Crystal record: WRu4Al3 (P4/mmm)

WRu4Al3 was modelled from MoRu4Al3 (P4/mmm) by replacing Mo by W.

How was it computed?
Our DFT code relaxed the cell in r2SCAN, with our DFT code's soft PAW datasets, plane waves to 500 eV, Gaussian smearing of 0.1 eV. That geometry also served for the hybrid HSE06 (our DFT code).

Computing times, on virtual CPUs of a shared AMD EPYC server
Method | k-points | One run
r2SCAN (our DFT code) | 9×9×7 | 27 s on 1 CPU
SCAN (VASP) | 9×9×7 | not given
MS0 (VASP) | 9×9×7 | not given
HSE06 (our DFT code) | 7×7×6 | 40 s on 4 CPUs
HISS (our DFT code) | 7×7×6 | 55 s on 4 CPUs
PBEsol+DMFT (w2dynamics) | 10×10×8 | not given
One run is the wall time to compute the 8-atom cell from scratch, at fixed geometry with those k-points, plus any analysis of its bands, orbitals and charges, which differs between methods. DMFT's k-points and times are for primitive cells, which can have fewer atoms, and one run covers its bands and all the iterations of its loop.

The resistivity is only the part that phonons cause in a perfect, ordered crystal, by the Boltzmann equation with harmonic phonons and no thermal expansion. In tests, half of 74 compounds measured 1.1 to 2 times r2SCAN's value, or 1.2 to 2.1 times PBEsol's, in part from their defects. A quarter measured more, carbides often several times as much, and a few about a third less than was computed. Spin-orbit coupling is left out, and can matter with W: in tests with Ta, W, Re, Ir and Pt, leaving it out put the resistivity 4 to 36% low. The mean over directions is the inverse of the mean conductivity, and is near a polycrystal's value. HSE06 tends to make a metal's bands too wide and its moments too large, so a GGA is often nearer to measurement. The density of states is a broadened average over interpolated bands, and can be 20% or more from the value at the Fermi level itself.

Where are the atoms?
{"space_group": "P4/mmm (No. 123)", "abc_angstrom": [4.259, 4.259, 6.027], "angles": [90, 90, 90], "sites": [["Al", "1b", 0, 0, 0.5], ["Al", "1c", 0.5, 0.5, 0], ["Al", "1d", 0.5, 0.5, 0.5], ["W", "1a", 0, 0, 0], ["Ru", "4i", 0, 0.5, 0.2509]]}

What does the calculation predict?
Volume per atom (Å³): r2SCAN gives 13.66
Resistivity from phonons at 300 K (mean over directions), in μΩ cm: r2SCAN gives 9.1
Density of states at E_F (states/eV per atom): r2SCAN gives 0.29, HSE06 gives 0.21

It has no band gap in r2SCAN, and the states at the Fermi level are mainly Ru d. It has none in HSE06 or HISS either. Dynamical mean-field theory (PBEsol+DMFT in w2dynamics; U = 4.7 eV and J = 0.62 eV on Ru d) describes the paramagnet at 600 K. Such results depend on U and J. The paramagnet is a Fermi liquid. It has a mass enhancement of 1.1 and no large unscreened d moment.

What is known of its stability?
At 0 K, r2SCAN finds no imaginary vibration in a supercell of 144 atoms.